Relaxed structures: Ru2RhNiAl4

Superlattices of Ru2RhNiAl4 and Cu2RhNiAl4 were built with (010) interfaces. Each has n planes of Ru and then n of Cu, and n was varied. Indices refer to the conventional cell of the ordered crystal (Pmm2). Each stands free: its atoms and lattice relaxed, so the two kinds of layer share one in-plane lattice. The two pure crystals are given unstrained, in the same structure.

CuRuRhNiAl4 (Pmm2), 1 + 1 superlattice, relaxed in PBEsol (VASP):
{"group": "Pmm2", "cell": {"a": 2.982, "b": 4.139, "c": 8.285}, "sites": [["Al", "1a", 0, 0, 0.0015], ["Al", "1a", 0, 0, 0.4972], ["Al", "1b", 0, 0.5, 0.2577], ["Al", "1b", 0, 0.5, 0.7431], ["Cu", "1d", 0.5, 0.5, 0.0014], ["Ni", "1d", 0.5, 0.5, 0.5011], ["Rh", "1c", 0.5, 0, 0.7486], ["Ru", "1c", 0.5, 0, 0.2493]]}

CuRuRhNiAl4 (Pm), 2 + 2 superlattice, relaxed in PBEsol (VASP):
{"group": "Pm", "cell": {"a": 8.264, "b": 2.98, "c": 8.31, "beta": 90.48}, "sites": [["Al", "1a", 0.0016, 0, 0.5006], ["Al", "1a", 0.2512, 0, 0.2527], ["Al", "1a", 0.2571, 0, 0.7527], ["Al", "1a", 0.4998, 0, 0], ["Al", "1a", 0.505, 0, 0.4991], ["Al", "1a", 0.7429, 0, 0.7455], ["Al", "1a", 0.7478, 0, 0.241], ["Al", "1a", 0.9942, 0, 0.0089], ["Cu", "1b", 0.7526, 0.5, 0.4906], ["Cu", "1b", 0.9993, 0.5, 0.7547], ["Ni", "1b", 0.4977, 0.5, 0.7483], ["Ni", "1b", 0.5008, 0.5, 0.2515], ["Rh", "1b", 0.2496, 0.5, 0.9995], ["Rh", "1b", 0.2572, 0.5, 0.5067], ["Ru", "1b", 0.7444, 0.5, 0.9907], ["Ru", "1b", 0.9989, 0.5, 0.2573]]}

Cu2RhNiAl4 (Pmm2), relaxed in PBEsol (VASP):
{"group": "Pmm2", "cell": {"a": 2.949, "b": 4.143, "c": 8.323}, "sites": [["Al", "1a", 0, 0, 0.4968], ["Al", "1a", 0, 0, 0.9968], ["Al", "1b", 0, 0.5, 0.2626], ["Al", "1b", 0, 0.5, 0.7451], ["Cu", "1c", 0.5, 0, 0.7458], ["Cu", "1d", 0.5, 0.5, 0.9993], ["Ni", "1d", 0.5, 0.5, 0.5089], ["Rh", "1c", 0.5, 0, 0.2447]]}
